Computed properties of MnCr2O4 (I41md)

The starting structure is Materials Project mp-28226.

PBEsol: plane-wave DFT (VASP), gave the structure
HSEsol: hybrid DFT (VASP), at the PBEsol geometry
r2SCAN: meta-GGA DFT (VASP), at the PBEsol geometry

Computing times, on virtual CPUs of a shared server
Method | k-points | One run
PBEsol (VASP) | 6×6×6 | 1.8 min on 8 CPUs
r2SCAN (VASP) | 6×6×6 | 5.4 min on 8 CPUs
HSEsol (VASP) | 3×3×3 | 11 min on 16 CPUs
One run is the wall time to compute the 14-atom cell from scratch, at fixed geometry with those k-points, plus any analysis of its bands, orbitals and charges, which differs between methods.

The relaxed crystal lies within 0.1 Å of the higher symmetry I41/amd. In a test of crystals so near a higher symmetry, about one in twenty had stopped over 1 meV per atom short of its minimum. The HSEsol k-mesh misses a band edge, which was reached by a step of 0.30 eV along the PBEsol bands. The formation energy's elemental references include antiferromagnetic fcc Mn. Bulk MnCr2O4 was computed with one antiparallel order, which can lower its symmetry. At its relaxed geometry under PBEsol, the parallel order ends about 115 meV per magnetic atom higher, and no other order was tried.

The crystal is tetragonal (I41md). Its primitive cell in POSCAR format:
MnCr2O4
1.0
-2.9723 -4.094 -2.9723
2.9723 -4.094 2.9723
-2.9723 4.094 2.9723
O Cr Mn
8 4 2
Direct
0.6627 0.8834 0.7794
0.6456 0.367 0.2787
0.6334 0.354 0.7206
0.6334 0.9127 0.2794
0.117 0.8956 0.7787
0.117 0.3383 0.2213
0.104 0.8834 0.2206
0.0883 0.367 0.7213
0.3732 0.1244 0.2489
0.8755 0.1244 0.7511
0.8743 0.1255 0.2511
0.8743 0.6232 0.7489
0.5006 0.5006 0
0.2506 0.7506 0.5

Band gap (eV): PBEsol gives 1.07, HSEsol gives 3.80, r2SCAN gives 2.11
Formation energy (eV/atom): PBEsol gives −1.883
Volume per atom (Å³): PBEsol gives 10.33
Harmonic-mean electron mass (m_e): PBEsol gives 1.130

In PBEsol the gap is indirect; the valence edge is mainly Cr d; the conduction edge is mainly Cr d and Mn d.

A sample of this composition has been made, with a cell that fits Fd-3m (“Spin Dynamics and Phonons in Chromites CoCr2O4 and MnCr2O4”, 2024).

The machine-learned potential PET-OMat-S relaxes the crystal into a higher symmetry, or very nearly so.